Relaxed structures: BaSrO20

A uniaxial stress strained BaSrO20 along [110]. Positive strain is tensile. The atoms and the rest of the lattice relaxed, so that the only stress is the imposed one.

BaSrO20 (P422), -2% uniaxial strain along [110], relaxed in PBE+D3(BJ) (VASP):
{"group": "C222", "cell": {"a": 7.938, "b": 8.163, "c": 9.168}, "sites": [["Ba", "2a", 0, 0, 0], ["O", "4j", 0, 0.5, 0.0681], ["O", "4j", 0, 0.5, 0.4327], ["O", "8l", 0.1164, 0.2357, 0.3326], ["O", "8l", 0.1184, 0.2359, 0.1933], ["O", "8l", 0.2359, 0.1197, 0.6673], ["O", "8l", 0.236, 0.1221, 0.8065], ["Sr", "2d", 0, 0, 0.5]]}

BaSrO20 (P422), -1% uniaxial strain along [110], relaxed in PBE+D3(BJ) (VASP):
{"group": "C222", "cell": {"a": 8.019, "b": 8.133, "c": 9.135}, "sites": [["Ba", "2a", 0, 0, 0], ["O", "4j", 0, 0.5, 0.0683], ["O", "4j", 0, 0.5, 0.4325], ["O", "8l", 0.1176, 0.2357, 0.3328], ["O", "8l", 0.1197, 0.236, 0.193], ["O", "8l", 0.2359, 0.1192, 0.6671], ["O", "8l", 0.2361, 0.1216, 0.8069], ["Sr", "2d", 0, 0, 0.5]]}

BaSrO20 (P422), +1% uniaxial strain along [110], relaxed in PBE+D3(BJ) (VASP):
{"group": "C222", "cell": {"a": 8.071, "b": 8.181, "c": 9.077}, "sites": [["Ba", "2d", 0, 0, 0.5], ["O", "4j", 0, 0.5, 0.0678], ["O", "4j", 0, 0.5, 0.4313], ["O", "8l", 0.1183, 0.2358, 0.8331], ["O", "8l", 0.1206, 0.2361, 0.6924], ["O", "8l", 0.2359, 0.1199, 0.1668], ["O", "8l", 0.2362, 0.1225, 0.3075], ["Sr", "2a", 0, 0, 0]]}

BaSrO20 (P422), +2% uniaxial strain along [110], relaxed in PBE+D3(BJ) (VASP) (doubtful):
{"group": "C222", "cell": {"a": 8.045, "b": 8.262, "c": 9.048}, "sites": [["Ba", "2d", 0, 0, 0.5], ["O", "4j", 0, 0.5, 0.0681], ["O", "4j", 0, 0.5, 0.4311], ["O", "8l", 0.118, 0.2356, 0.8333], ["O", "8l", 0.1202, 0.236, 0.6921], ["O", "8l", 0.2359, 0.1209, 0.1665], ["O", "8l", 0.2362, 0.1237, 0.3077], ["Sr", "2a", 0, 0, 0]]}

BaSrO20 (P422), +2% uniaxial strain along [110], other dimensions held, relaxed in PBE+D3(BJ) (VASP):
{"group": "C222", "cell": {"a": 8.1, "b": 8.262, "c": 9.107}, "sites": [["Ba", "2d", 0, 0, 0.5], ["O", "4j", 0, 0.5, 0.0677], ["O", "4j", 0, 0.5, 0.4315], ["O", "8l", 0.1187, 0.2348, 0.833], ["O", "8l", 0.121, 0.2351, 0.6926], ["O", "8l", 0.235, 0.121, 0.1669], ["O", "8l", 0.2352, 0.1238, 0.3072], ["Sr", "2a", 0, 0, 0]]}
